Relaxed structures: ZrSnS2Se2

Superlattices of ZrSnS2Se2 and ZrSnS2Te2 were built with (100) interfaces. Each has n planes of Se and then n of Te, and n was varied. Indices refer to the conventional cell of the ordered crystal (Cm). Each stands free: its atoms and lattice relaxed, so the two kinds of layer share one in-plane lattice. The two pure crystals are given unstrained, in the same structure.

ZrSnS2TeSe (Pm), 1 + 1 superlattice, relaxed in rVV10:
{"group": "Pm", "cell": {"a": 6.833, "b": 3.813, "c": 12.452, "beta": 90.05}, "sites": [["S", "1a", 0.3358, 0, 0.627], ["S", "1a", 0.3375, 0, 0.1197], ["S", "1b", 0.8252, 0.5, 0.6353], ["S", "1b", 0.8399, 0.5, 0.1073], ["Se", "1a", 0.6361, 0, 0.8712], ["Se", "1b", 0.1889, 0.5, 0.8686], ["Sn", "1a", 0.9789, 0, 0.9759], ["Sn", "1b", 0.4964, 0.5, 0.5026], ["Te", "1a", 0.7213, 0, 0.3589], ["Te", "1b", 0.1395, 0.5, 0.3692], ["Zr", "1a", 0.0012, 0, 0.5443], ["Zr", "1b", 0.4993, 0.5, 0.0201]]}

ZrSnS2TeSe (Pm), 2 + 2 superlattice, relaxed in r2SCAN+D3(BJ):
{"group": "Pm", "cell": {"a": 6.702, "b": 3.754, "c": 25.007, "beta": 90.07}, "sites": [["S", "1a", 0.315, 0, 0.571], ["S", "1a", 0.3335, 0, 0.0521], ["S", "1a", 0.3372, 0, 0.8087], ["S", "1a", 0.3478, 0, 0.3061], ["S", "1b", 0.8206, 0.5, 0.8104], ["S", "1b", 0.8282, 0.5, 0.3109], ["S", "1b", 0.8357, 0.5, 0.567], ["S", "1b", 0.8486, 0.5, 0.0489], ["Se", "1a", 0.6522, 0, 0.9328], ["Se", "1a", 0.6701, 0, 0.6906], ["Se", "1b", 0.1424, 0.5, 0.6922], ["Se", "1b", 0.1839, 0.5, 0.931], ["Sn", "1a", 0.9922, 0, 0.507], ["Sn", "1a", 0.9934, 0, 0.9868], ["Sn", "1b", 0.4833, 0.5, 0.7475], ["Sn", "1b", 0.5041, 0.5, 0.2453], ["Te", "1a", 0.6405, 0, 0.4417], ["Te", "1a", 0.7129, 0, 0.1769], ["Te", "1b", 0.1522, 0.5, 0.1807], ["Te", "1b", 0.2005, 0.5, 0.4377], ["Zr", "1a", 0.0072, 0, 0.2646], ["Zr", "1a", 0.9965, 0, 0.7619], ["Zr", "1b", 0.4956, 0.5, 0.5256], ["Zr", "1b", 0.5065, 0.5, 0.0025]]}

ZrSnS2TeSe (Pm), 2 + 2 superlattice, relaxed in rVV10:
{"group": "Pm", "cell": {"a": 6.86, "b": 3.808, "c": 24.876, "beta": 90.16}, "sites": [["S", "1a", 0.3188, 0, 0.4269], ["S", "1a", 0.3289, 0, 0.1904], ["S", "1a", 0.3454, 0, 0.693], ["S", "1a", 0.3538, 0, 0.9429], ["S", "1b", 0.8264, 0.5, 0.1863], ["S", "1b", 0.8279, 0.5, 0.4308], ["S", "1b", 0.8369, 0.5, 0.6872], ["S", "1b", 0.8496, 0.5, 0.9524], ["Se", "1a", 0.6369, 0, 0.0702], ["Se", "1a", 0.6765, 0, 0.3101], ["Se", "1b", 0.13, 0.5, 0.3095], ["Se", "1b", 0.1961, 0.5, 0.0698], ["Sn", "1a", 0.9759, 0, 0.0197], ["Sn", "1a", 0.9897, 0, 0.4928], ["Sn", "1b", 0.4691, 0.5, 0.2553], ["Sn", "1b", 0.5062, 0.5, 0.7563], ["Te", "1a", 0.6353, 0, 0.5597], ["Te", "1a", 0.7327, 0, 0.8261], ["Te", "1b", 0.1501, 0.5, 0.8212], ["Te", "1b", 0.2135, 0.5, 0.5645], ["Zr", "1a", 0.011, 0, 0.7336], ["Zr", "1a", 0.9901, 0, 0.235], ["Zr", "1b", 0.4949, 0.5, 0.4724], ["Zr", "1b", 0.5043, 0.5, 0.9939]]}

ZrSnS2Te2 (Cm), relaxed in rVV10:
{"group": "Cm", "cell": {"a": 14.544, "b": 3.851, "c": 6.994, "beta": 117.96}, "sites": [["S", "2a", 0.3749, 0.5, 0.2076], ["S", "2a", 0.3857, 0, 0.7184], ["Sn", "2a", 0.0071, 0, 0.9958], ["Te", "2a", 0.1314, 0, 0.7642], ["Te", "2a", 0.1385, 0.5, 0.352], ["Zr", "2a", 0.4624, 0, 0.462]]}
